Relaxed structures: LaYH6O6

Biaxial strain was applied to LaYH6O6 in the (0001) plane. Positive strain is tensile. The atoms and the rest of the lattice relaxed, so that the only stress is the imposed one.

LaYH6O6 (P-6), relaxed in MS2 (VASP):
{"group": "P-6", "cell": {"a": 6.395, "c": 3.674}, "sites": [["H", "3j", 0.5197, 0.0459, 0], ["H", "3k", 0.4055, 0.1934, 0.5], ["La", "1a", 0, 0, 0], ["O", "3j", 0.071, 0.6448, 0], ["O", "3k", 0.2864, 0.0228, 0.5], ["Y", "1d", "1/3", "2/3", 0.5]]}

LaYH6O6 (P-6), -2.4% biaxial strain in the (0001) plane, relaxed in r2SCAN (VASP):
{"group": "P-6", "cell": {"a": 6.259, "c": 3.742}, "sites": [["H", "3j", 0.5192, 0.0527, 0], ["H", "3k", 0.4103, 0.1995, 0.5], ["La", "1a", 0, 0, 0], ["O", "3j", 0.0663, 0.6405, 0], ["O", "3k", 0.2901, 0.0255, 0.5], ["Y", "1d", "1/3", "2/3", 0.5]]}

LaYH6O6 (P-6), -2.4% biaxial strain in the (0001) plane, relaxed in PBEsol (Quantum ESPRESSO):
{"group": "P-6", "cell": {"a": 6.231, "c": 3.698}, "sites": [["H", "3j", 0.512, 0.05, 0], ["H", "3k", 0.4088, 0.2064, 0.5], ["La", "1a", 0, 0, 0], ["O", "3j", 0.067, 0.6416, 0], ["O", "3k", 0.2915, 0.0267, 0.5], ["Y", "1d", "1/3", "2/3", 0.5]]}

LaYH6O6 (P-6), -2.4% biaxial strain in the (0001) plane, relaxed in MS2 (VASP):
{"group": "P-6", "cell": {"a": 6.24, "c": 3.742}, "sites": [["H", "3j", 0.5198, 0.0544, 0], ["H", "3k", 0.4111, 0.2, 0.5], ["La", "1a", 0, 0, 0], ["O", "3j", 0.0658, 0.6404, 0], ["O", "3k", 0.2898, 0.0252, 0.5], ["Y", "1d", "1/3", "2/3", 0.5]]}

LaYH6O6 (P-6), -1.2% biaxial strain in the (0001) plane, relaxed in r2SCAN (VASP):
{"group": "P-6", "cell": {"a": 6.336, "c": 3.707}, "sites": [["H", "3j", 0.5191, 0.0482, 0], ["H", "3k", 0.4076, 0.1962, 0.5], ["La", "1a", 0, 0, 0], ["O", "3j", 0.069, 0.6429, 0], ["O", "3k", 0.2886, 0.0243, 0.5], ["Y", "1d", "1/3", "2/3", 0.5]]}

LaYH6O6 (P-6), -1.2% biaxial strain in the (0001) plane, relaxed in PBEsol (Quantum ESPRESSO):
{"group": "P-6", "cell": {"a": 6.308, "c": 3.664}, "sites": [["H", "3j", 0.5119, 0.0456, 0], ["H", "3k", 0.4058, 0.203, 0.5], ["La", "1a", 0, 0, 0], ["O", "3j", 0.0696, 0.6439, 0], ["O", "3k", 0.2898, 0.0254, 0.5], ["Y", "1d", "1/3", "2/3", 0.5]]}

LaYH6O6 (P-6), -1.2% biaxial strain in the (0001) plane, relaxed in MS2 (VASP):
{"group": "P-6", "cell": {"a": 6.316, "c": 3.707}, "sites": [["H", "3j", 0.5197, 0.05, 0], ["H", "3k", 0.4083, 0.1966, 0.5], ["La", "1a", 0, 0, 0], ["O", "3j", 0.0684, 0.6427, 0], ["O", "3k", 0.2882, 0.0238, 0.5], ["Y", "1d", "1/3", "2/3", 0.5]]}

LaYH6O6 (P-6), +1.2% biaxial strain in the (0001) plane, relaxed in r2SCAN (VASP):
{"group": "P-6", "cell": {"a": 6.49, "c": 3.645}, "sites": [["H", "3j", 0.5187, 0.0406, 0], ["H", "3k", 0.402, 0.1904, 0.5], ["La", "1a", 0, 0, 0], ["O", "3j", 0.074, 0.6464, 0], ["O", "3k", 0.2851, 0.0226, 0.5], ["Y", "1d", "1/3", "2/3", 0.5]]}

LaYH6O6 (P-6), +1.2% biaxial strain in the (0001) plane, relaxed in PBEsol (Quantum ESPRESSO):
{"group": "P-6", "cell": {"a": 6.461, "c": 3.604}, "sites": [["H", "3j", 0.5112, 0.0379, 0], ["H", "3k", 0.3998, 0.197, 0.5], ["La", "1a", 0, 0, 0], ["O", "3j", 0.0744, 0.6471, 0], ["O", "3k", 0.2858, 0.0236, 0.5], ["Y", "1d", "1/3", "2/3", 0.5]]}

LaYH6O6 (P-6), +1.2% biaxial strain in the (0001) plane, relaxed in MS2 (VASP):
{"group": "P-6", "cell": {"a": 6.47, "c": 3.645}, "sites": [["H", "3j", 0.5193, 0.0421, 0], ["H", "3k", 0.4025, 0.1905, 0.5], ["La", "1a", 0, 0, 0], ["O", "3j", 0.0733, 0.6462, 0], ["O", "3k", 0.2845, 0.0219, 0.5], ["Y", "1d", "1/3", "2/3", 0.5]]}

LaYH6O6 (P-6), +2.4% biaxial strain in the (0001) plane, relaxed in r2SCAN (VASP):
{"group": "P-6", "cell": {"a": 6.567, "c": 3.617}, "sites": [["H", "3j", 0.5183, 0.037, 0], ["H", "3k", 0.3991, 0.1879, 0.5], ["La", "1a", 0, 0, 0], ["O", "3j", 0.0764, 0.6476, 0], ["O", "3k", 0.2831, 0.0221, 0.5], ["Y", "1d", "1/3", "2/3", 0.5]]}

LaYH6O6 (P-6), +2.4% biaxial strain in the (0001) plane, relaxed in PBEsol (Quantum ESPRESSO):
{"group": "P-6", "cell": {"a": 6.537, "c": 3.577}, "sites": [["H", "3j", 0.5107, 0.0344, 0], ["H", "3k", 0.3967, 0.1944, 0.5], ["La", "1a", 0, 0, 0], ["O", "3j", 0.0767, 0.6481, 0], ["O", "3k", 0.2837, 0.0231, 0.5], ["Y", "1d", "1/3", "2/3", 0.5]]}

LaYH6O6 (P-6), +2.4% biaxial strain in the (0001) plane, relaxed in MS2 (VASP):
{"group": "P-6", "cell": {"a": 6.547, "c": 3.617}, "sites": [["H", "3j", 0.5187, 0.0386, 0], ["H", "3k", 0.3994, 0.1879, 0.5], ["La", "1a", 0, 0, 0], ["O", "3j", 0.0757, 0.6473, 0], ["O", "3k", 0.2823, 0.0213, 0.5], ["Y", "1d", "1/3", "2/3", 0.5]]}

LaYH6O6 (P-6), +2.4% biaxial strain in the (0001) plane, other dimensions held, relaxed in r2SCAN (VASP):
{"group": "P-6", "cell": {"a": 6.567, "c": 3.675}, "sites": [["H", "3j", 0.5184, 0.4809, 0], ["H", "3k", 0.3981, 0.1841, 0.5], ["La", "1a", 0, 0, 0], ["O", "3j", 0.0765, 0.6477, 0], ["O", "3k", 0.2803, 0.019, 0.5], ["Y", "1d", "1/3", "2/3", 0.5]]}

LaYH6O6 (P-6), +2.4% biaxial strain in the (0001) plane, other dimensions held, relaxed in PBEsol (Quantum ESPRESSO):
{"group": "P-6", "cell": {"a": 6.537, "c": 3.633}, "sites": [["H", "3j", 0.5115, 0.0348, 0], ["H", "3k", 0.3958, 0.1907, 0.5], ["La", "1a", 0, 0, 0], ["O", "3j", 0.077, 0.6483, 0], ["O", "3k", 0.2808, 0.0199, 0.5], ["Y", "1d", "1/3", "2/3", 0.5]]}

LaYH6O6 (P-6), +2.4% biaxial strain in the (0001) plane, other dimensions held, relaxed in MS2 (VASP):
{"group": "P-6", "cell": {"a": 6.547, "c": 3.67}, "sites": [["H", "3j", 0.5195, 0.4804, 0], ["H", "3k", 0.3987, 0.1844, 0.5], ["La", "1a", 0, 0, 0], ["O", "3j", 0.0759, 0.6475, 0], ["O", "3k", 0.2798, 0.0184, 0.5], ["Y", "1d", "1/3", "2/3", 0.5]]}
